Relaxed structures: CdGeO3

Films of CdGeO3 were cut with (001) or (100) faces. Each has the bulk's composition, and bare surfaces. The in-plane lattice was held at the bulk's, and all atoms relaxed.

CdGeO3 (Pnma), relaxed in HSE06:
{"group": "Pnma", "cell": {"a": 5.272, "b": 7.44, "c": 5.214}, "sites": [["Cd", "4c", 0.0339, 0.25, 0.4921], ["Ge", "4a", 0, 0, 0], ["O", "4c", 0.0258, 0.75, 0.0873], ["O", "8d", 0.2107, 0.5458, 0.707]]}

CdGeO3 (Pnma), relaxed in r2SCAN+D3(BJ)-ATM:
{"group": "Pnma", "cell": {"a": 5.268, "b": 7.43, "c": 5.215}, "sites": [["Cd", "4c", 0.0348, 0.25, 0.4921], ["Ge", "4a", 0, 0, 0], ["O", "4c", 0.0252, 0.75, 0.0873], ["O", "8d", 0.2104, 0.5458, 0.7068]]}

The (001) surface of CdGeO3 (Pnma), 10.5 Å film, relaxed in HSE06:
40
Lattice="5.2716 0 0 0 7.4401 0 0 0 22.992" pbc="T T F"
O 1.567 0.068 6.657
O 1.567 3.652 6.657
Cd 2.694 5.58 7.089
O 5.052 5.58 7.066
Cd 2.686 1.86 7.352
O 4.992 1.86 7.734
Ge 0.153 3.817 7.716
Ge 0.153 7.343 7.716
O 3.724 3.984 8.54
O 3.724 7.176 8.54
O 1.046 4.034 9.281
O 1.046 7.126 9.281
O 2.443 1.86 9.688
Ge 2.694 0.018 10.128
Ge 2.694 3.702 10.128
Cd 0.174 1.86 10.183
Cd 5.093 5.58 10.282
O 2.836 5.58 10.549
O 4.19 0.333 11.208
O 4.19 3.387 11.208
O 1.555 0.333 11.784
O 1.555 3.387 11.784
O 0.2 5.58 12.443
Cd 2.457 5.58 12.71
Cd 2.81 1.86 12.809
Ge 0.058 0.018 12.864
Ge 0.058 3.702 12.864
O 5.078 1.86 13.304
O 3.682 4.034 13.711
O 3.682 7.126 13.711
O 1.088 3.984 14.452
O 1.088 7.176 14.452
O 2.356 1.86 15.258
Ge 2.789 3.817 15.276
Ge 2.789 7.343 15.276
Cd 0.05 1.86 15.64
Cd 0.058 5.58 15.903
O 2.416 5.58 15.926
O 4.203 0.068 16.335
O 4.203 3.652 16.335

The (001) surface of CdGeO3 (Pnma), 10.5 Å film, relaxed in PBEsol:
40
Lattice="5.288 0 0 0 7.4664 0 0 0 22.992" pbc="T T F"
O 1.595 0.071 6.644
O 1.595 3.662 6.644
O 5.072 5.6 7.004
Cd 2.706 5.6 7.118
Cd 2.694 1.867 7.367
O 4.979 1.867 7.741
Ge 0.159 3.839 7.697
Ge 0.159 7.36 7.697
O 3.733 4.032 8.541
O 3.733 7.167 8.541
O 1.039 4.061 9.287
O 1.039 7.139 9.287
O 2.44 1.867 9.663
Ge 2.694 0.02 10.145
Cd 0.172 1.867 10.147
Ge 2.694 3.713 10.145
Cd 5.084 5.6 10.257
O 2.851 5.6 10.582
O 4.222 0.357 11.207
O 4.222 3.377 11.207
O 1.578 0.357 11.785
O 1.578 3.377 11.785
O 0.207 5.6 12.41
Cd 2.44 5.6 12.735
Ge 0.05 0.02 12.847
Cd 2.816 1.867 12.845
Ge 0.05 3.713 12.847
O 5.084 1.867 13.329
O 3.683 4.061 13.705
O 3.683 7.139 13.705
O 1.089 4.032 14.451
O 1.089 7.167 14.451
O 2.335 1.867 15.251
Ge 2.803 3.839 15.295
Ge 2.803 7.36 15.295
Cd 0.05 1.867 15.625
Cd 0.062 5.6 15.874
O 2.428 5.6 15.988
O 4.239 0.071 16.348
O 4.239 3.662 16.348

The (001) surface of CdGeO3 (Pnma), 10.5 Å film, relaxed in r2SCAN:
40
Lattice="5.2786 0 0 0 7.4452 0 0 0 22.992" pbc="T T F"
O 1.575 0.073 6.644
O 1.575 3.649 6.644
O 5.069 5.584 7.048
Cd 2.692 5.584 7.112
Cd 2.695 1.861 7.365
O 4.996 1.861 7.743
Ge 0.156 3.821 7.702
Ge 0.156 7.347 7.702
O 3.73 3.999 8.545
O 3.73 7.168 8.545
O 1.046 4.035 9.275
O 1.046 7.132 9.275
O 2.455 1.861 9.688
Ge 2.689 0.017 10.139
Ge 2.689 3.706 10.139
Cd 0.169 1.861 10.165
Cd 5.087 5.584 10.263
O 2.828 5.584 10.56
O 4.201 0.334 11.212
O 4.201 3.389 11.212
O 1.562 0.334 11.78
O 1.562 3.389 11.78
O 0.189 5.584 12.432
Cd 2.447 5.584 12.729
Cd 2.809 1.861 12.827
Ge 0.05 0.017 12.853
Ge 0.05 3.706 12.853
O 5.094 1.861 13.304
O 3.686 4.035 13.717
O 3.686 7.132 13.717
O 1.091 3.999 14.447
O 1.091 7.168 14.447
O 2.356 1.861 15.249
Ge 2.795 3.821 15.29
Ge 2.795 7.347 15.29
Cd 0.056 1.861 15.627
Cd 0.053 5.584 15.879
O 2.43 5.584 15.944
O 4.214 0.073 16.348
O 4.214 3.649 16.348

The (001) surface of CdGeO3 (Pnma), 10.5 Å film, relaxed in r2SCAN+D3(BJ)-ATM:
40
Lattice="5.2678 0 0 0 7.43 0 0 0 22.992" pbc="T T F"
O 1.572 0.074 6.649
O 1.572 3.641 6.649
Cd 2.685 5.573 7.123
O 5.058 5.573 7.051
Cd 2.69 1.858 7.374
O 4.985 1.858 7.747
Ge 0.155 3.812 7.706
Ge 0.155 7.333 7.706
O 3.722 3.993 8.553
O 3.722 7.152 8.553
O 1.044 4.026 9.277
O 1.044 7.119 9.277
O 2.453 1.858 9.693
Ge 2.683 0.017 10.144
Ge 2.683 3.698 10.144
Cd 0.17 1.858 10.167
Cd 5.075 5.573 10.262
O 2.82 5.573 10.563
O 4.195 0.333 11.215
O 4.195 3.382 11.215
O 1.561 0.333 11.777
O 1.561 3.382 11.777
O 0.186 5.573 12.429
Cd 2.441 5.573 12.73
Ge 0.049 0.017 12.848
Cd 2.804 1.858 12.825
Ge 0.049 3.698 12.848
O 5.087 1.858 13.299
O 3.678 4.026 13.715
O 3.678 7.119 13.715
O 1.088 3.993 14.439
O 1.088 7.152 14.439
O 2.351 1.858 15.245
Ge 2.789 3.812 15.286
Ge 2.789 7.333 15.286
Cd 0.056 1.858 15.618
Cd 0.051 5.573 15.869
O 2.424 5.573 15.941
O 4.206 0.074 16.343
O 4.206 3.641 16.343

The (100) surface of CdGeO3 (Pnma), 10.6 Å film, relaxed in HSE06:
40
Lattice="7.4401 0 0 0 5.2139 0 0 0 23.1472" pbc="T T F"
O 3.798 3.797 6.424
O 7.362 3.797 6.424
Cd 5.58 2.555 6.8
Cd 1.86 2.818 7.024
O 5.58 0.385 7.267
Ge 3.807 5.042 7.692
Ge 7.354 5.042 7.692
O 1.86 4.928 7.828
O 0.185 1.609 8.114
O 3.535 1.609 8.114
O 4.115 4.169 9.25
O 7.045 4.169 9.25
Ge 3.75 2.427 9.733
Ge 7.41 2.427 9.733
O 1.86 2.977 9.879
O 5.58 2.091 9.993
Cd 1.86 5.09 10.291
Cd 5.58 5.127 10.828
O 0.301 1.254 11.029
O 3.419 1.254 11.029
O 4.021 3.861 12.119
O 7.139 3.861 12.119
Cd 1.86 2.521 12.32
Cd 5.58 2.483 12.856
O 1.86 4.698 13.154
O 5.58 0.37 13.269
Ge 0.03 5.034 13.414
Ge 3.69 5.034 13.414
O 0.395 1.562 13.897
O 3.325 1.562 13.897
O 3.905 4.216 15.034
O 7.255 4.216 15.034
O 5.58 2.321 15.32
Ge 0.086 2.435 15.456
Ge 3.634 2.435 15.456
O 1.86 2.992 15.88
Cd 5.58 0.211 16.123
Cd 1.86 5.162 16.347
O 0.078 1.19 16.723
O 3.642 1.19 16.723

The (100) surface of CdGeO3 (Pnma), 10.6 Å film, relaxed in PBEsol:
40
Lattice="7.4664 0 0 0 5.23 0 0 0 23.1472" pbc="T T F"
O 3.802 3.795 6.446
O 7.398 3.795 6.446
Cd 5.6 2.58 6.877
Cd 1.867 2.828 7.115
O 5.6 0.395 7.268
Ge 3.826 5.061 7.709
Ge 7.373 5.061 7.709
O 1.867 4.962 7.878
O 0.166 1.631 8.144
O 3.568 1.631 8.144
O 4.147 4.188 9.282
O 7.053 4.188 9.282
Ge 3.767 2.44 9.792
Ge 7.432 2.44 9.792
O 1.867 2.989 9.902
O 5.6 2.085 10.081
Cd 1.867 5.106 10.287
Cd 5.6 5.135 10.826
O 0.316 1.225 11.073
O 3.417 1.225 11.073
O 4.049 3.84 12.075
O 7.15 3.84 12.075
Cd 1.867 2.52 12.322
Cd 5.6 2.491 12.86
O 1.867 4.7 13.066
O 5.6 0.374 13.245
Ge 0.034 5.055 13.355
Ge 3.699 5.055 13.355
O 0.413 1.573 13.865
O 3.32 1.573 13.865
O 3.899 4.246 15.004
O 7.301 4.246 15.004
O 5.6 2.347 15.269
Ge 0.093 2.446 15.438
Ge 3.64 2.446 15.438
O 1.867 3.01 15.879
Cd 5.6 0.213 16.033
Cd 1.867 5.195 16.27
O 0.069 1.18 16.702
O 3.664 1.18 16.702

The (100) surface of CdGeO3 (Pnma), 10.6 Å film, relaxed in r2SCAN:
40
Lattice="7.4452 0 0 0 5.2267 0 0 0 23.1472" pbc="T T F"
O 3.792 3.805 6.44
O 7.376 3.805 6.44
Cd 5.584 2.568 6.869
Cd 1.861 2.816 7.068
O 5.584 0.375 7.29
Ge 3.807 5.057 7.704
Ge 7.361 5.057 7.704
O 1.861 4.957 7.861
O 0.167 1.622 8.134
O 3.555 1.622 8.134
O 4.114 4.182 9.267
O 7.054 4.182 9.267
Ge 3.752 2.437 9.763
Ge 7.415 2.437 9.763
O 1.861 2.972 9.888
O 5.584 2.109 10.032
Cd 1.861 5.095 10.31
Cd 5.584 5.135 10.817
O 0.295 1.244 11.053
O 3.428 1.244 11.053
O 4.018 3.858 12.094
O 7.15 3.858 12.094
Cd 1.861 2.522 12.331
Cd 5.584 2.481 12.837
O 1.861 4.722 13.115
O 5.584 0.358 13.259
Ge 0.03 5.05 13.384
Ge 3.693 5.05 13.384
O 0.391 1.569 13.88
O 3.331 1.569 13.88
O 3.89 4.235 15.013
O 7.278 4.235 15.013
O 5.584 2.344 15.286
Ge 0.084 2.444 15.443
Ge 3.638 2.444 15.443
O 1.861 2.988 15.858
Cd 5.584 0.203 16.08
Cd 1.861 5.181 16.278
O 0.07 1.191 16.707
O 3.653 1.191 16.707

The (100) surface of CdGeO3 (Pnma), 10.6 Å film, relaxed in r2SCAN+D3(BJ)-ATM:
40
Lattice="7.43 0 0 0 5.2151 0 0 0 23.1472" pbc="T T F"
O 3.782 3.798 6.451
O 7.363 3.798 6.451
Cd 5.573 2.566 6.891
Cd 1.858 2.807 7.085
O 5.573 0.375 7.303
Ge 3.798 5.048 7.716
Ge 7.348 5.048 7.716
O 1.858 4.949 7.879
O 0.165 1.621 8.152
O 3.55 1.621 8.152
O 4.105 4.173 9.276
O 7.04 4.173 9.276
Ge 3.744 2.433 9.783
Ge 7.401 2.433 9.783
O 1.858 2.96 9.903
O 5.573 2.109 10.051
Cd 1.858 5.082 10.319
Cd 5.573 5.122 10.811
O 0.292 1.233 11.066
O 3.423 1.233 11.066
O 4.007 3.841 12.081
O 7.138 3.841 12.081
Cd 1.858 2.514 12.336
Cd 5.573 2.474 12.828
O 1.858 4.717 13.097
O 5.573 0.353 13.244
Ge 0.029 5.04 13.365
Ge 3.686 5.04 13.365
O 0.39 1.565 13.871
O 3.325 1.565 13.871
O 3.88 4.229 14.995
O 7.265 4.229 14.995
O 5.573 2.341 15.268
Ge 0.083 2.44 15.432
Ge 3.632 2.44 15.432
O 1.858 2.982 15.844
Cd 5.573 0.199 16.062
Cd 1.858 5.174 16.256
O 0.067 1.19 16.696
O 3.648 1.19 16.696
